Relaxed structures: CdHg3S2TeSe

In CdHg3S2TeSe, a fraction x of the Cd atoms was replaced by Zn. Every composition used one cell of 16 atoms with 2 of these sites, and the atoms and the lattice relaxed.

CdHg3S2TeSe (Imm2), relaxed in r2SCAN (VASP):
{"group": "Imm2", "cell": {"a": 8.702, "b": 8.715, "c": 12.285}, "sites": [["Cd", "4d", 0, 0.2616, 0.9889], ["Hg", "4c", 0.2457, 0, 0.2654], ["Hg", "4c", 0.2491, 0, 0.7544], ["Hg", "4d", 0, 0.2447, 0.4911], ["S", "8e", 0.2492, 0.2483, 0.8758], ["Se", "2a", 0, 0, 0.6244], ["Se", "2b", 0, 0.5, 0.1245], ["Te", "2a", 0, 0, 0.1213], ["Te", "2b", 0, 0.5, 0.6269]]}

CdHg3S2TeSe (Imm2), relaxed in PBEsol (GPAW):
{"group": "Imm2", "cell": {"a": 8.617, "b": 8.634, "c": 12.192}, "sites": [["Cd", "4d", 0, 0.239, 0.9891], ["Hg", "4c", 0.2465, 0.5, 0.2651], ["Hg", "4c", 0.2496, 0.5, 0.7549], ["Hg", "4d", 0, 0.2562, 0.491], ["S", "8e", 0.2486, 0.2516, 0.876], ["Se", "2a", 0, 0, 0.124], ["Se", "2b", 0, 0.5, 0.6248], ["Te", "2a", 0, 0, 0.6262], ["Te", "2b", 0, 0.5, 0.1209]]}

CdHg3S2TeSe (Imm2), relaxed in N12 (VASP):
{"group": "Imm2", "cell": {"a": 8.658, "b": 8.674, "c": 12.256}, "sites": [["Cd", "4d", 0, 0.2397, 0.9878], ["Hg", "4c", 0.245, 0.5, 0.2658], ["Hg", "4c", 0.2493, 0, 0.2536], ["Hg", "4d", 0, 0.255, 0.4925], ["S", "8e", 0.2497, 0.2519, 0.876], ["Se", "2a", 0, 0, 0.1226], ["Se", "2b", 0, 0.5, 0.625], ["Te", "2a", 0, 0, 0.6281], ["Te", "2b", 0, 0.5, 0.1209]]}

ZnCdHg6S4Te2Se2 (Cm), relaxed in PBEsol (GPAW):
{"group": "Cm", "cell": {"a": 14.767, "b": 8.522, "c": 8.581, "beta": 125.21}, "sites": [["Cd", "2a", 0.4921, 0.5, 0.5031], ["Hg", "2a", 0.4821, 0, 0.4835], ["Hg", "2a", 0.4968, 0, 0.9867], ["Hg", "4b", 0.2551, 0.2504, 0.0035], ["Hg", "4b", 0.2657, 0.2454, 0.5245], ["S", "4b", 0.3727, 0.2547, 0.372], ["S", "4b", 0.3844, 0.2637, 0.8868], ["Se", "2a", 0.1184, 0, 0.8793], ["Se", "2a", 0.1232, 0.5, 0.8628], ["Te", "2a", 0.1167, 0, 0.3558], ["Te", "2a", 0.1251, 0.5, 0.3768], ["Zn", "2a", 0.4895, 0.5, 0.9784]]}

ZnCdHg6S4Te2Se2 (Cm), relaxed in N12 (VASP):
{"group": "Cm", "cell": {"a": 14.834, "b": 8.566, "c": 8.618, "beta": 125.17}, "sites": [["Cd", "2a", 0.4902, 0.5, 0.4989], ["Hg", "2a", 0.4825, 0, 0.4797], ["Hg", "2a", 0.4999, 0, 0.989], ["Hg", "4b", 0.2538, 0.2499, 0.0043], ["Hg", "4b", 0.2663, 0.2436, 0.528], ["S", "4b", 0.3725, 0.2531, 0.3722], ["S", "4b", 0.385, 0.2638, 0.8881], ["Se", "2a", 0.1168, 0, 0.8766], ["Se", "2a", 0.1233, 0.5, 0.8608], ["Te", "2a", 0.117, 0, 0.3554], ["Te", "2a", 0.1273, 0.5, 0.378], ["Zn", "2a", 0.4881, 0.5, 0.9764]]}

ZnHg3S2TeSe (Imm2), relaxed in PBEsol (GPAW):
{"group": "Imm2", "cell": {"a": 8.426, "b": 8.499, "c": 11.991}, "sites": [["Hg", "4c", 0.2432, 0.5, 0.2662], ["Hg", "4c", 0.2487, 0, 0.2552], ["Hg", "4d", 0, 0.2558, 0.4885], ["S", "8e", 0.2347, 0.2516, 0.8817], ["Se", "2a", 0, 0, 0.1123], ["Se", "2b", 0, 0.5, 0.6232], ["Te", "2a", 0, 0, 0.6255], ["Te", "2b", 0, 0.5, 0.1115], ["Zn", "4d", 0, 0.2389, 0.9904]]}

ZnHg3S2TeSe (Imm2), relaxed in N12 (VASP):
{"group": "Imm2", "cell": {"a": 8.465, "b": 8.533, "c": 12.04}, "sites": [["Hg", "4c", 0.2423, 0.5, 0.2661], ["Hg", "4c", 0.2495, 0, 0.2547], ["Hg", "4d", 0, 0.2545, 0.4894], ["S", "8e", 0.2346, 0.2512, 0.8819], ["Se", "2a", 0, 0, 0.1121], ["Se", "2b", 0, 0.5, 0.6228], ["Te", "2a", 0, 0, 0.6265], ["Te", "2b", 0, 0.5, 0.1116], ["Zn", "4d", 0, 0.239, 0.9894]]}
